Relaxed structures: LaYAl2O6

One point defect at a time was put into LaYAl2O6: Al-on-Y antisite; La-on-Y antisite; Y-on-La antisite. The perfect cell has 40 atoms. Its lattice was held, and the atoms relaxed.

A neutral Al-on-Y antisite in LaYAl2O6 (R32), 40-atom cell, relaxed in PBEsol (Quantum ESPRESSO):
{"group": "R32", "cell": {"a": 10.629, "c": 12.866}, "sites": [["Al", "3a", 0, 0, 0], ["Al", "6c", 0, 0, 0.2522], ["Al", "18f", 0.006, 0.5009, 0.7523], ["La", "3b", 0, 0, 0.5], ["La", "9e", 0, 0.4962, 0.5], ["O", "9d", 0, 0.2871, 0], ["O", "9d", 0, 0.824, 0], ["O", "9e", 0, 0.2248, 0.5], ["O", "9e", 0, 0.7171, 0.5], ["O", "18f", 0.0481, 0.8758, 0.6631], ["O", "18f", 0.0588, 0.1714, 0.1771], ["Y", "9d", 0, 0.4972, 0]]}

A neutral La-on-Y antisite in LaYAl2O6 (R32), 40-atom cell, relaxed in PBEsol (Quantum ESPRESSO):
{"group": "R32", "cell": {"a": 10.629, "c": 12.866}, "sites": [["Al", "6c", 0, 0, 0.2513], ["Al", "18f", 0.0022, 0.5012, 0.2494], ["La", "3a", 0, 0, 0], ["La", "3b", 0, 0, 0.5], ["La", "9e", 0, 0.5002, 0.5], ["O", "9d", 0, 0.2833, 0], ["O", "9d", 0, 0.7753, 0], ["O", "9e", 0, 0.2258, 0.5], ["O", "9e", 0, 0.727, 0.5], ["O", "18f", 0.0486, 0.8829, 0.6662], ["O", "18f", 0.0613, 0.1688, 0.1686], ["Y", "9d", 0, 0.5018, 0]]}

A neutral Y-on-La antisite in LaYAl2O6 (R32), 40-atom cell, relaxed in PBEsol (Quantum ESPRESSO):
{"group": "R32", "cell": {"a": 10.629, "c": 12.866}, "sites": [["Al", "6c", 0, 0, 0.2516], ["Al", "18f", 0.0023, 0.5013, 0.2493], ["La", "9e", 0, 0.5007, 0.5], ["O", "9d", 0, 0.2876, 0], ["O", "9d", 0, 0.7862, 0], ["O", "9e", 0, 0.2152, 0.5], ["O", "9e", 0, 0.7225, 0.5], ["O", "18f", 0.0453, 0.8809, 0.6644], ["O", "18f", 0.058, 0.1678, 0.1675], ["Y", "3a", 0, 0, 0], ["Y", "3b", 0, 0, 0.5], ["Y", "9d", 0, 0.5006, 0]]}
